Relaxed structures: Ti2Ir2Co2GaAl

In Ti2Ir2Co2GaAl, one Ti atom in 8 (site 1 of 2) was replaced by Mg, Mn or Nb. All runs used one cell of 32 atoms, in which the atoms and the lattice relaxed.

Ti2Ir2Co2GaAl (P-4m2), spin-polarized, relaxed in r2SCAN:
{"group": "P-4m2", "cell": {"a": 4.239, "c": 5.999}, "sites": [["Al", "1d", 0, 0, 0.5], ["Co", "2g", 0, 0.5, 0.2501], ["Ga", "1b", 0.5, 0.5, 0], ["Ir", "2g", 0, 0.5, 0.7466], ["Ti", "1a", 0, 0, 0], ["Ti", "1c", 0.5, 0.5, 0.5]]}

Mg substituting for Ti (site 1 of 2) in Ti2Ir2Co2GaAl (P-4m2), 1 in 8, spin-polarized, relaxed in r2SCAN:
{"group": "I-4m2", "cell": {"a": 8.473, "c": 11.991}, "sites": [["Al", "2c", 0, 0.5, 0.25], ["Al", "2d", 0, 0.5, 0.75], ["Al", "4e", 0, 0, 0.2483], ["Co", "8i", 0, 0.2475, 0.6239], ["Co", "8i", 0, 0.2544, 0.1272], ["Ga", "8g", 0.2486, 0.2486, 0], ["Ir", "8i", 0, 0.2498, 0.3734], ["Ir", "8i", 0, 0.2547, 0.8712], ["Mg", "2a", 0, 0, 0], ["Ti", "2b", 0, 0, 0.5], ["Ti", "4f", 0, 0.5, 0.5001], ["Ti", "8h", 0.2497, 0.2503, 0.75]]}

Mg substituting for Ti (site 1 of 2) in Ti2Ir2Co2GaAl (P-4m2), 1 in 8, spin-polarized, relaxed in PBEsol:
{"group": "I-4m2", "cell": {"a": 8.419, "c": 11.894}, "sites": [["Al", "2c", 0, 0.5, 0.25], ["Al", "2d", 0, 0.5, 0.75], ["Al", "4e", 0, 0, 0.2484], ["Co", "8i", 0, 0.2472, 0.3763], ["Co", "8i", 0, 0.2555, 0.8725], ["Ga", "8g", 0.2488, 0.2488, 0], ["Ir", "8i", 0, 0.2497, 0.6265], ["Ir", "8i", 0, 0.2543, 0.1285], ["Mg", "2a", 0, 0, 0], ["Ti", "2b", 0, 0, 0.5], ["Ti", "4f", 0, 0.5, 0.5002], ["Ti", "8h", 0.25, 0.25, 0.25]]}

Mn substituting for Ti (site 1 of 2) in Ti2Ir2Co2GaAl (P-4m2), 1 in 8, spin-polarized, relaxed in r2SCAN:
{"group": "I-4m2", "cell": {"a": 8.47, "c": 11.955}, "sites": [["Al", "2c", 0, 0.5, 0.25], ["Al", "2d", 0, 0.5, 0.75], ["Al", "4e", 0, 0, 0.2484], ["Co", "8i", 0, 0.2479, 0.3757], ["Co", "8i", 0, 0.2498, 0.8753], ["Ga", "8g", 0.2497, 0.2497, 0], ["Ir", "8i", 0, 0.2494, 0.6267], ["Ir", "8i", 0, 0.2497, 0.126], ["Mn", "2a", 0, 0, 0], ["Ti", "2b", 0, 0, 0.5], ["Ti", "4f", 0, 0.5, 0.0004], ["Ti", "8h", 0.2492, 0.2508, 0.25]]}

Mn substituting for Ti (site 1 of 2) in Ti2Ir2Co2GaAl (P-4m2), 1 in 8, spin-polarized, relaxed in PBEsol:
{"group": "I-4m2", "cell": {"a": 8.413, "c": 11.853}, "sites": [["Al", "2c", 0, 0.5, 0.25], ["Al", "2d", 0, 0.5, 0.75], ["Al", "4e", 0, 0, 0.2482], ["Co", "8i", 0, 0.2475, 0.3758], ["Co", "8i", 0, 0.2493, 0.8759], ["Ga", "8g", 0.2497, 0.2497, 0], ["Ir", "8i", 0, 0.249, 0.1255], ["Ir", "8i", 0, 0.2493, 0.6267], ["Mn", "2a", 0, 0, 0], ["Ti", "2b", 0, 0, 0.5], ["Ti", "4f", 0, 0.5, 0.0002], ["Ti", "8h", 0.2493, 0.2507, 0.25]]}

Nb substituting for Ti (site 1 of 2) in Ti2Ir2Co2GaAl (P-4m2), 1 in 8, spin-polarized, relaxed in r2SCAN:
{"group": "I-4m2", "cell": {"a": 8.502, "c": 12.041}, "sites": [["Al", "2c", 0, 0.5, 0.25], ["Al", "2d", 0, 0.5, 0.75], ["Al", "4e", 0, 0, 0.2515], ["Co", "8i", 0, 0.2506, 0.6254], ["Co", "8i", 0, 0.252, 0.1261], ["Ga", "8g", 0.2486, 0.2486, 0.5], ["Ir", "8i", 0, 0.2498, 0.3735], ["Ir", "8i", 0, 0.2508, 0.8727], ["Nb", "2a", 0, 0, 0], ["Ti", "2b", 0, 0, 0.5], ["Ti", "4f", 0, 0.5, 0.5], ["Ti", "8h", 0.2499, 0.2501, 0.25]]}

Nb substituting for Ti (site 1 of 2) in Ti2Ir2Co2GaAl (P-4m2), 1 in 8, spin-polarized, relaxed in PBEsol:
{"group": "I-4m2", "cell": {"a": 8.442, "c": 11.957}, "sites": [["Al", "2c", 0, 0.5, 0.25], ["Al", "2d", 0, 0.5, 0.75], ["Al", "4e", 0, 0, 0.2514], ["Co", "8i", 0, 0.2506, 0.6253], ["Co", "8i", 0, 0.2518, 0.1259], ["Ga", "8g", 0.2487, 0.2487, 0.5], ["Ir", "8i", 0, 0.2498, 0.3735], ["Ir", "8i", 0, 0.2513, 0.8725], ["Nb", "2a", 0, 0, 0], ["Ti", "2b", 0, 0, 0.5], ["Ti", "4f", 0, 0.5, 0], ["Ti", "8h", 0.2499, 0.2501, 0.25]]}
